Monoclinic LaSi4Ge from first principles

LaSi4Ge was built from LaGe5 (Immm) by replacing 80% of the Ge by Si in an ordered pattern.

We optimised the atoms and lattice with plane-wave r2SCAN, keeping the symmetry. For comparison we relaxed it with PBEsol and the machine-learned potential PET-OMAD-S.

Computing times, on virtual CPUs of a shared AMD EPYC server
Method | k-points | One run
r2SCAN | 12×12×12 | 2.1 min on 2 CPUs
PBEsol | 12×12×12 | 2.7 min on 1 CPU
PET-OMAD-S | n/a | under 1 s on 1 CPU
One run is the wall time to compute the 6-atom cell from scratch, at fixed geometry with those k-points, plus any analysis of its bands, orbitals and charges, which differs between methods.

The density of states is a broadened average over interpolated bands, and can be 20% or more from the value at the Fermi level itself.

data_LaSi4Ge
_symmetry_space_group_name_H-M 'Cm'
_symmetry_Int_Tables_number 8
_cell_length_a 11.542
_cell_length_b 3.784
_cell_length_c 6.291
_cell_angle_alpha 90
_cell_angle_beta 122.96
_cell_angle_gamma 90
loop_
_atom_site_label
_atom_site_fract_x
_atom_site_fract_y
_atom_site_fract_z
Si1 0.9923 0 0.4966
Si2 0.677 0 0.8704
Si3 0.3206 0 0.1294
Ge1 0.676 0 0.4864
Si4 0.334 0 0.5165
La1 0 0 0.0006

At 0 K, r2SCAN finds no imaginary vibration at the zone centre. Its r2SCAN energy of mixing from LaGe5 and LaSi5 in the Immm structure is +17 meV/atom.

Property | r2SCAN | PBEsol | PET-OMAD-S
Formation energy (eV/atom) | −0.144 | −0.271 | −0.250
Volume per atom (Å³) | 19.21 | 18.51 | 18.26
Bulk modulus (GPa) | n/a | 87 | 87
Density of states within 0.4 eV of E_F (states/eV per atom) | 0.42 | 0.46 | n/a
Shear modulus (GPa) | n/a | 46 | 51
Debye temperature from elasticity (K) | n/a | 388 | 405

It has no band gap in r2SCAN.